Relaxed structures: CaO3

In CaO3, a fraction x of the Ca atoms was replaced by Mg. Every composition used one cell of 16 atoms with 4 of these sites, and the atoms and the lattice relaxed.

CaO3 (Aea2), relaxed in HSE06 (VASP):
{"group": "Aea2", "cell": {"a": 5.786, "b": 6.054, "c": 5.612}, "sites": [["Ca", "4a", 0, 0, 0.0045], ["O", "4a", 0, 0, 0.4698], ["O", "8b", 0.1323, 0.1421, 0.6211]]}

CaO3 (Aea2), relaxed in PBEsol (VASP):
{"group": "Aea2", "cell": {"a": 5.652, "b": 6.053, "c": 5.596}, "sites": [["Ca", "4a", 0, 0, 0.0011], ["O", "4a", 0, 0, 0.4689], ["O", "8b", 0.1332, 0.1471, 0.6233]]}

Ca3MgO12 (C2), relaxed in PBEsol (VASP):
{"group": "C2", "cell": {"a": 12.589, "b": 5.574, "c": 5.756, "beta": 116.88}, "sites": [["Ca", "2b", 0, 0.496, 0.5], ["Ca", "4c", 0.245, 0.9986, 0.7497], ["Mg", "2a", 0, 0.9874, 0], ["O", "2a", 0, 0.4918, 0], ["O", "2b", 0, 0.9592, 0.5], ["O", "4c", 0.0591, 0.1117, 0.3891], ["O", "4c", 0.0706, 0.6521, 0.9265], ["O", "4c", 0.1654, 0.1151, 0.0378], ["O", "4c", 0.1821, 0.6226, 0.5367], ["O", "4c", 0.2499, 0.4656, 0.7531]]}

CaMgO6 (C2), relaxed in HSE06 (VASP):
{"group": "C2", "cell": {"a": 5.707, "b": 5.481, "c": 5.495, "beta": 90.99}, "sites": [["Ca", "2b", 0, 0.499, 0.5], ["Mg", "2a", 0, 0.9982, 0], ["O", "2a", 0, 0.4836, 0], ["O", "2b", 0, 0.9542, 0.5], ["O", "4c", 0.1249, 0.1082, 0.3384], ["O", "4c", 0.1686, 0.6408, 0.1142]]}

CaMgO6 (C2), relaxed in PBEsol (VASP):
{"group": "C2", "cell": {"a": 5.683, "b": 5.46, "c": 5.456, "beta": 90.82}, "sites": [["Ca", "2b", 0, 0.4975, 0.5], ["Mg", "2a", 0, 0.9953, 0], ["O", "2a", 0, 0.4808, 0], ["O", "2b", 0, 0.9538, 0.5], ["O", "4c", 0.129, 0.1111, 0.3362], ["O", "4c", 0.1707, 0.6417, 0.1176]]}

CaMgO6 (C2), relaxed in r2SCAN (VASP):
{"group": "C2", "cell": {"a": 5.697, "b": 5.476, "c": 5.456, "beta": 90.92}, "sites": [["Ca", "2b", 0, 0.497, 0.5], ["Mg", "2a", 0, 0.9936, 0], ["O", "2a", 0, 0.482, 0], ["O", "2b", 0, 0.9528, 0.5], ["O", "4c", 0.1278, 0.1104, 0.3346], ["O", "4c", 0.1722, 0.6434, 0.1159]]}

CaMg3O12 (C2), relaxed in PBEsol (VASP):
{"group": "C2", "cell": {"a": 12.138, "b": 5.317, "c": 5.544, "beta": 116.83}, "sites": [["Ca", "2a", 0, 0.7504, 0], ["Mg", "2b", 0, 0.2411, 0.5], ["Mg", "4c", 0.2452, 0.2596, 0.2523], ["O", "2a", 0, 0.195, 0], ["O", "2b", 0, 0.7183, 0.5], ["O", "4c", 0.071, 0.3528, 0.2311], ["O", "4c", 0.0839, 0.8858, 0.7068], ["O", "4c", 0.176, 0.3636, 0.8383], ["O", "4c", 0.1913, 0.8981, 0.3544], ["O", "4c", 0.2416, 0.7207, 0.2323]]}

CaMg3O12 (C2), relaxed in r2SCAN (VASP):
{"group": "C2", "cell": {"a": 12.145, "b": 5.33, "c": 5.538, "beta": 116.82}, "sites": [["Ca", "2a", 0, 0.7493, 0], ["Mg", "2b", 0, 0.2387, 0.5], ["Mg", "4c", 0.2447, 0.2616, 0.2532], ["O", "2a", 0, 0.1939, 0], ["O", "2b", 0, 0.7179, 0.5], ["O", "4c", 0.0712, 0.3515, 0.2324], ["O", "4c", 0.0848, 0.8866, 0.7055], ["O", "4c", 0.1748, 0.3614, 0.8393], ["O", "4c", 0.1926, 0.9008, 0.3547], ["O", "4c", 0.2417, 0.7212, 0.2312]]}

MgO3 (Aea2), relaxed in HSE06 (VASP):
{"group": "Aea2", "cell": {"a": 5.368, "b": 5.501, "c": 5.076}, "sites": [["Mg", "4a", 0, 0, 0.0144], ["O", "4a", 0, 0, 0.4557], ["O", "8b", 0.1426, 0.1521, 0.6232]]}

MgO3 (Aea2), relaxed in PBEsol (VASP):
{"group": "Aea2", "cell": {"a": 5.34, "b": 5.507, "c": 5.079}, "sites": [["Mg", "4a", 0, 0, 0.0103], ["O", "4a", 0, 0, 0.4547], ["O", "8b", 0.1445, 0.1548, 0.6258]]}

MgO3 (Aea2), relaxed in r2SCAN (VASP):
{"group": "Aea2", "cell": {"a": 5.333, "b": 5.508, "c": 5.062}, "sites": [["Mg", "4a", 0, 0, 0.011], ["O", "4a", 0, 0, 0.4536], ["O", "8b", 0.1446, 0.1552, 0.626]]}
